Relaxed structures: Cs4Au2AsSb

In Cs4Au2AsSb, every Au atom was replaced by Ag or Hg. Each began in the structure of Cs4Au2AsSb, and the atoms and the lattice relaxed within its symmetry.

Cs4Au2AsSb (Amm2), relaxed in PBEsol (VASP):
{"group": "Amm2", "cell": {"a": 6.869, "b": 11.276, "c": 7.811}, "sites": [["As", "2b", 0.5, 0, 0.9259], ["Au", "4c", 0.273, 0, 0.6784], ["Cs", "4d", 0, 0.1642, 0.9955], ["Cs", "4e", 0.5, 0.1718, 0.3299], ["Sb", "2a", 0, 0, 0.4387]]}

Cs4Ag2AsSb (Amm2), relaxed in PBEsol (VASP):
{"group": "Amm2", "cell": {"a": 6.59, "b": 11.275, "c": 8.15}, "sites": [["Ag", "4c", 0.2729, 0, 0.6789], ["As", "2b", 0.5, 0, 0.9266], ["Cs", "4d", 0, 0.1648, 0.0102], ["Cs", "4e", 0.5, 0.173, 0.3155], ["Sb", "2a", 0, 0, 0.4362]]}

Cs4Hg2AsSb (Amm2), unstable to distortion according to a learned potential, relaxed in PBEsol (VASP):
{"group": "Amm2", "cell": {"a": 7.606, "b": 11.3, "c": 8.139}, "sites": [["As", "2b", 0.5, 0, 0.9575], ["Cs", "4d", 0, 0.1612, 0.9836], ["Cs", "4e", 0.5, 0.1831, 0.3074], ["Hg", "4c", 0.3155, 0, 0.6665], ["Sb", "2a", 0, 0, 0.4996]]}

Cs4Hg2AsSb (Amm2), held on the lattice of Cs4Au2AsSb, relaxed in r2SCAN (VASP):
{"group": "Amm2", "cell": {"a": 7.046, "b": 11.458, "c": 7.894}, "sites": [["As", "2b", 0.5, 0, 0.9643], ["Cs", "4d", 0, 0.1603, 0.9991], ["Cs", "4e", 0.5, 0.1876, 0.3123], ["Hg", "4c", 0.306, 0, 0.6639], ["Sb", "2a", 0, 0, 0.4571]]}

Cs4Hg2AsSb (Amm2), held on the lattice of Cs4Au2AsSb, relaxed in PBEsol (VASP):
{"group": "Amm2", "cell": {"a": 6.866, "b": 11.276, "c": 7.814}, "sites": [["As", "2b", 0.5, 0, 0.9616], ["Cs", "4d", 0, 0.1624, 0.0041], ["Cs", "4e", 0.5, 0.1838, 0.3145], ["Hg", "4c", 0.296, 0, 0.668], ["Sb", "2a", 0, 0, 0.4371]]}
